Relaxed structures: Mn2N

In Mn2N, a fraction x of the N atoms was replaced by C. Every composition used one cell of 12 atoms with 4 of these sites, and the atoms and the lattice relaxed.

Mn2N (Pnnm), spin-polarized, relaxed in r2SCAN+rVV10:
{"group": "Pnnm", "cell": {"a": 4.365, "b": 4.906, "c": 2.77}, "sites": [["Mn", "4g", 0.246, 0.3367, 0], ["N", "2a", 0, 0, 0]]}

Mn4CN (Fdd2), spin-polarized, relaxed in r2SCAN:
{"group": "Fdd2", "cell": {"a": 8.947, "b": 9.637, "c": 5.749}, "sites": [["C", "8a", 0, 0, 0.0013], ["Mn", "16b", 0.1147, 0.4129, 0.7522], ["Mn", "16b", 0.1153, 0.4138, 0.2478], ["N", "8a", 0, 0, 0.4987]]}

Mn4CN (Fdd2), spin-polarized, relaxed in PBEsol:
{"group": "Fdd2", "cell": {"a": 8.658, "b": 9.255, "c": 5.587}, "sites": [["C", "8a", 0, 0, 0.0013], ["Mn", "16b", 0.1239, 0.4211, 0.2477], ["Mn", "16b", 0.1241, 0.4197, 0.7522], ["N", "8a", 0, 0, 0.4988]]}

Mn4CN (Fdd2), spin-polarized, relaxed in r2SCAN+rVV10:
{"group": "Fdd2", "cell": {"a": 8.889, "b": 9.629, "c": 5.727}, "sites": [["C", "8a", 0, 0, 0.0012], ["Mn", "16b", 0.1161, 0.4136, 0.7521], ["Mn", "16b", 0.1168, 0.4148, 0.2479], ["N", "8a", 0, 0, 0.4987]]}

Mn8C3N (C2/m), spin-polarized, relaxed in PBEsol:
{"group": "C2/m", "cell": {"a": 8.681, "b": 5.59, "c": 6.317, "beta": 133.11}, "sites": [["C", "2a", 0, 0, 0], ["C", "4h", 0, 0.2514, 0.5], ["Mn", "4i", 0.0473, 0.5, 0.3429], ["Mn", "4i", 0.0487, 0, 0.3457], ["Mn", "8j", 0.2026, 0.2522, 0.1562], ["N", "2b", 0, 0.5, 0]]}

Mn8C3N (C2/m), spin-polarized, relaxed in r2SCAN+rVV10:
{"group": "C2/m", "cell": {"a": 9.003, "b": 5.774, "c": 6.538, "beta": 133.14}, "sites": [["C", "2a", 0, 0, 0], ["C", "4h", 0, 0.252, 0.5], ["Mn", "4i", 0.0244, 0.5, 0.3228], ["Mn", "4i", 0.0277, 0, 0.3265], ["Mn", "8j", 0.2015, 0.2527, 0.1755], ["N", "2b", 0, 0.5, 0]]}
